Relaxed structures: CaLaPd4Ge2

In CaLaPd4Ge2, one Ge atom in 8 was replaced by Al or Sn. All runs used one cell of 32 atoms, in which the atoms and the lattice relaxed.

CaLaPd4Ge2 (P-6m2), relaxed in PBEsol:
{"group": "P-6m2", "cell": {"a": 4.341, "c": 9.553}, "sites": [["Ca", "1a", 0, 0, 0], ["Ge", "2h", "1/3", "2/3", 0.2441], ["La", "1f", "2/3", "1/3", 0.5], ["Pd", "2g", 0, 0, 0.3099], ["Pd", "2i", "2/3", "1/3", 0.182]]}

CaLaPd4Ge2 (P-6m2), relaxed in HSE06:
{"group": "P-6m2", "cell": {"a": 4.378, "c": 9.744}, "sites": [["Ca", "1a", 0, 0, 0], ["Ge", "2i", "2/3", "1/3", 0.2469], ["La", "1d", "1/3", "2/3", 0.5], ["Pd", "2g", 0, 0, 0.3065], ["Pd", "2h", "1/3", "2/3", 0.1868]]}

CaLaPd4Ge2 (P-6m2), relaxed in HISS:
{"group": "P-6m2", "cell": {"a": 4.376, "c": 9.748}, "sites": [["Ca", "1a", 0, 0, 0], ["Ge", "2i", "2/3", "1/3", 0.248], ["La", "1d", "1/3", "2/3", 0.5], ["Pd", "2g", 0, 0, 0.305], ["Pd", "2h", "1/3", "2/3", 0.1875]]}

Al substituting for Ge in CaLaPd4Ge2 (P-6m2), 1 in 8, relaxed in r2SCAN:
{"group": "P3m1", "cell": {"a": 8.735, "c": 9.752}, "sites": [["Al", "1a", 0, 0, 0.2403], ["Ca", "1c", "2/3", "1/3", 0.0015], ["Ca", "3d", 0.1684, 0.3367, 0.9996], ["Ge", "1a", 0, 0, 0.7548], ["Ge", "3d", 0.0002, 0.5001, 0.2466], ["Ge", "3d", 0.5, 0.0001, 0.7549], ["La", "1b", "1/3", "2/3", 0.4992], ["La", "3d", 0.3355, 0.1678, 0.4999], ["Pd", "1b", "1/3", "2/3", 0.182], ["Pd", "1b", "1/3", "2/3", 0.8131], ["Pd", "1c", "2/3", "1/3", 0.3104], ["Pd", "1c", "2/3", "1/3", 0.696], ["Pd", "3d", 0.1658, 0.3317, 0.3053], ["Pd", "3d", 0.1664, 0.3327, 0.6928], ["Pd", "3d", 0.3327, 0.1664, 0.8172], ["Pd", "3d", 0.3332, 0.1666, 0.1848]]}

Al substituting for Ge in CaLaPd4Ge2 (P-6m2), 1 in 8, relaxed in PBEsol:
{"group": "P3m1", "cell": {"a": 8.688, "c": 9.534}, "sites": [["Al", "1a", 0, 0, 0.2394], ["Ca", "1c", "2/3", "1/3", 0.0008], ["Ca", "3d", 0.1683, 0.3366, 0.9993], ["Ge", "1a", 0, 0, 0.7562], ["Ge", "3d", 0.5, 0.0001, 0.2451], ["Ge", "3d", 0.5001, 0.0001, 0.7563], ["La", "1b", "1/3", "2/3", 0.4998], ["La", "3d", 0.3353, 0.1676, 0.5003], ["Pd", "1b", "1/3", "2/3", 0.1809], ["Pd", "1b", "1/3", "2/3", 0.8156], ["Pd", "1c", "2/3", "1/3", 0.3138], ["Pd", "1c", "2/3", "1/3", 0.691], ["Pd", "3d", 0.166, 0.332, 0.3097], ["Pd", "3d", 0.1663, 0.3327, 0.6883], ["Pd", "3d", 0.3329, 0.1664, 0.8199], ["Pd", "3d", 0.3336, 0.1668, 0.182]]}

Al substituting for Ge in CaLaPd4Ge2 (P-6m2), 1 in 8, relaxed in HSE06:
{"group": "P3m1", "cell": {"a": 8.76, "c": 9.745}, "sites": [["Al", "1a", 0, 0, 0.2422], ["Ca", "1c", "2/3", "1/3", 0.0022], ["Ca", "3d", 0.1683, 0.3366, 0.9995], ["Ge", "1a", 0, 0, 0.752], ["Ge", "3d", 0.0001, 0.5, 0.2485], ["Ge", "3d", 0.5001, 0.0001, 0.7536], ["La", "1b", "1/3", "2/3", 0.4982], ["La", "3d", 0.3356, 0.1678, 0.4996], ["Pd", "1b", "1/3", "2/3", 0.1838], ["Pd", "1b", "1/3", "2/3", 0.8098], ["Pd", "1c", "2/3", "1/3", 0.3118], ["Pd", "1c", "2/3", "1/3", 0.6962], ["Pd", "3d", 0.1661, 0.3322, 0.3056], ["Pd", "3d", 0.1665, 0.3329, 0.6921], ["Pd", "3d", 0.3326, 0.1663, 0.8147], ["Pd", "3d", 0.3334, 0.1667, 0.1876]]}

Al substituting for Ge in CaLaPd4Ge2 (P-6m2), 1 in 8, relaxed in HISS:
{"group": "P3m1", "cell": {"a": 8.756, "c": 9.756}, "sites": [["Al", "1a", 0, 0, 0.2424], ["Ca", "1c", "2/3", "1/3", 0.0029], ["Ca", "3d", 0.1685, 0.3369, 0.9995], ["Ge", "1a", 0, 0, 0.7511], ["Ge", "3d", 0.0001, 0.5001, 0.2498], ["Ge", "3d", 0.5001, 0.0002, 0.7526], ["La", "1b", "1/3", "2/3", 0.4974], ["La", "3d", 0.3358, 0.1679, 0.4995], ["Pd", "1b", "1/3", "2/3", 0.1836], ["Pd", "1b", "1/3", "2/3", 0.8086], ["Pd", "1c", "2/3", "1/3", 0.3112], ["Pd", "1c", "2/3", "1/3", 0.6985], ["Pd", "3d", 0.1663, 0.3325, 0.3038], ["Pd", "3d", 0.1665, 0.3331, 0.6937], ["Pd", "3d", 0.3325, 0.1662, 0.8136], ["Pd", "3d", 0.3339, 0.1669, 0.1888]]}

Sn substituting for Ge in CaLaPd4Ge2 (P-6m2), 1 in 8, relaxed in r2SCAN:
{"group": "P3m1", "cell": {"a": 8.797, "c": 9.707}, "sites": [["Ca", "1c", "2/3", "1/3", 0.999], ["Ca", "3d", 0.1691, 0.3383, 0.9988], ["Ge", "1a", 0, 0, 0.7559], ["Ge", "3d", 0.0004, 0.5002, 0.2458], ["Ge", "3d", 0.5001, 0.0001, 0.7548], ["La", "1b", "1/3", "2/3", 0.501], ["La", "3d", 0.336, 0.168, 0.502], ["Pd", "1b", "1/3", "2/3", 0.1812], ["Pd", "1b", "1/3", "2/3", 0.8139], ["Pd", "1c", "2/3", "1/3", 0.3111], ["Pd", "1c", "2/3", "1/3", 0.6946], ["Pd", "3d", 0.1663, 0.3327, 0.6937], ["Pd", "3d", 0.1708, 0.3417, 0.3079], ["Pd", "3d", 0.333, 0.1665, 0.8159], ["Pd", "3d", 0.3437, 0.1718, 0.183], ["Sn", "1a", 0, 0, 0.2379]]}

Sn substituting for Ge in CaLaPd4Ge2 (P-6m2), 1 in 8, relaxed in PBEsol:
{"group": "P3m1", "cell": {"a": 8.751, "c": 9.468}, "sites": [["Ca", "1c", "2/3", "1/3", 0.9985], ["Ca", "3d", 0.1694, 0.3387, 0.9989], ["Ge", "1a", 0, 0, 0.759], ["Ge", "3d", 0.0005, 0.5002, 0.2443], ["Ge", "3d", 0.5002, 0.0003, 0.7561], ["La", "1b", "1/3", "2/3", 0.5017], ["La", "3d", 0.3357, 0.1679, 0.5017], ["Pd", "1b", "1/3", "2/3", 0.1796], ["Pd", "1b", "1/3", "2/3", 0.8169], ["Pd", "1c", "2/3", "1/3", 0.3151], ["Pd", "1c", "2/3", "1/3", 0.6896], ["Pd", "3d", 0.1662, 0.3325, 0.6886], ["Pd", "3d", 0.1706, 0.3413, 0.3131], ["Pd", "3d", 0.3329, 0.1665, 0.8192], ["Pd", "3d", 0.3439, 0.1719, 0.1794], ["Sn", "1a", 0, 0, 0.2353]]}

Sn substituting for Ge in CaLaPd4Ge2 (P-6m2), 1 in 8, relaxed in HSE06:
{"group": "P3m1", "cell": {"a": 8.819, "c": 9.706}, "sites": [["Ca", "1c", "2/3", "1/3", 0.9995], ["Ca", "3d", 0.1692, 0.3385, 0.9986], ["Ge", "1a", 0, 0, 0.7545], ["Ge", "3d", 0.0005, 0.5002, 0.248], ["Ge", "3d", 0.5001, 0.0001, 0.7527], ["La", "1b", "1/3", "2/3", 0.5005], ["La", "3d", 0.3359, 0.168, 0.5023], ["Pd", "1b", "1/3", "2/3", 0.1837], ["Pd", "1b", "1/3", "2/3", 0.811], ["Pd", "1c", "2/3", "1/3", 0.3121], ["Pd", "1c", "2/3", "1/3", 0.6945], ["Pd", "3d", 0.1663, 0.3326, 0.693], ["Pd", "3d", 0.1706, 0.3413, 0.3078], ["Pd", "3d", 0.3329, 0.1665, 0.8135], ["Pd", "3d", 0.3436, 0.1718, 0.186], ["Sn", "1a", 0, 0, 0.2385]]}

Sn substituting for Ge in CaLaPd4Ge2 (P-6m2), 1 in 8, relaxed in HISS:
{"group": "P3m1", "cell": {"a": 8.812, "c": 9.724}, "sites": [["Ca", "1c", "2/3", "1/3", 0.9998], ["Ca", "3d", 0.1692, 0.3383, 0.9985], ["Ge", "1a", 0, 0, 0.7529], ["Ge", "3d", 0.0004, 0.5002, 0.2494], ["Ge", "3d", 0.5, 0, 0.7515], ["La", "1b", "1/3", "2/3", 0.5001], ["La", "3d", 0.336, 0.168, 0.5024], ["Pd", "1b", "1/3", "2/3", 0.1842], ["Pd", "1b", "1/3", "2/3", 0.81], ["Pd", "1c", "2/3", "1/3", 0.3109], ["Pd", "1c", "2/3", "1/3", 0.6964], ["Pd", "3d", 0.1663, 0.3327, 0.6947], ["Pd", "3d", 0.1706, 0.3412, 0.3058], ["Pd", "3d", 0.3329, 0.1664, 0.8125], ["Pd", "3d", 0.3435, 0.1717, 0.1872], ["Sn", "1a", 0, 0, 0.2397]]}
